Crystal record: HfZr3CN3 (R3m)

The starting structure is that of Zr4CN3 (R-3m), with 1/4 of the Zr replaced by Hf in one ordered arrangement.

How was it computed?
We optimised the atoms and lattice with plane-wave PBE in VASP, keeping the symmetry. For comparison we relaxed it with the machine-learned potential PET-OMAD-S.

Computing times, on virtual CPUs of a shared server
Method | k-points | One run
PBE (VASP) | 13×13×13 | 3.1 min on 4 CPUs
MS2 (VASP) | 13×13×13 | 6.9 min on 12 CPUs
PET-OMAD-S | n/a | under 1 s on 1 CPU
One run is the wall time to compute the 8-atom cell from scratch, at fixed geometry with those k-points, plus any analysis of its bands, orbitals and charges, which differs between methods.

The density of states is a broadened average over interpolated bands, and can be 20% or more from the value at the Fermi level itself. The formation energy's elemental references include diamond-cubic C.

What does the calculation predict?
Formation energy (eV/atom): PBE gives −1.580, PET-OMAD-S gives −1.745
Volume per atom (Å³): PBE gives 12.27, PET-OMAD-S gives 11.92
Bulk modulus (GPa): PET-OMAD-S gives 235
Density of states at E_F (states/eV per atom): PBE gives 0.31

It has no band gap in PBE, and the states at the Fermi level are mainly Zr d.

What is known of its stability?
At 0 K, PET-OMAD-S finds no imaginary vibration in a supercell of 32 atoms.

Where are the atoms?
The crystal is trigonal (R3m). Its primitive cell in extended XYZ format, in Å:
8
Lattice="-3.2607 0 0 -1.6304 -2.8239 0 1.6304 0.9413 10.6614" pbc="T T T"
C 0 0 0.009
N 0 0 7.948
N -1.63 -0.941 5.274
N -3.261 -1.883 2.762
Zr -3.261 -1.883 6.638
Zr -1.63 -0.941 1.324
Zr -1.63 -0.941 9.339
Hf 0 0 4.021